Relaxed structures: Al5GaN4P2

The amount of Pb in Al5GaN4P2 was varied, by putting it in place of one Al atom (3-fold site) in cells of 36 and 12 atoms. In each cell the atoms and the lattice relaxed.

Pb substituting for Al (3-fold site) in Al5GaN4P2 (P31m), 6.67% Pb, spin-polarized, relaxed in PBEsol (VASP):
{"group": "R3", "cell": {"a": 10.254, "c": 16.448}, "sites": [["Al", "3a", 0, 0, 0.0226], ["Al", "3a", 0, 0, 0.684], ["Al", "9b", 0.0033, 0.6623, 0.3525], ["Al", "9b", 0.0884, 0.5212, 0.8209], ["Al", "9b", 0.0892, 0.5274, 0.1585], ["Al", "9b", 0.095, 0.2344, 0.8232], ["Ga", "9b", 0.0028, 0.3404, 0.3254], ["N", "9b", 0.0018, 0.3341, 0.5364], ["N", "9b", 0.0697, 0.5297, 0.0445], ["N", "9b", 0.1035, 0.5474, 0.7063], ["N", "9b", 0.1086, 0.2244, 0.7077], ["P", "3a", 0, 0, 0.1914], ["P", "3a", 0, 0, 0.5388], ["P", "3a", 0, 0, 0.8779], ["P", "9b", 0.0063, 0.6692, 0.8771], ["Pb", "3a", 0, 0, 0.348]]}

Pb substituting for Al (3-fold site) in Al5GaN4P2 (P31m), 20% Pb, spin-polarized, relaxed in PBEsol (VASP):
12
Lattice="0 0 -5.5121 3.0432 -5.271 0 -3.0432 -5.271 0" pbc="T T T"
Al 0 -7.028 -5.169
Pb 0 -3.514 -5.246
N 0.547 -8.825 -4.779
N -1.83 -6.603 -4.779
N 1.283 -5.656 -4.779
Al 0.733 -8.998 -2.916
Al -2.072 -6.678 -2.916
Al 1.339 -5.408 -2.916
P 0 -3.514 -2.431
N 0 0 -2.115
P 0 -7.028 -1.994
Ga 0 0 -0.086
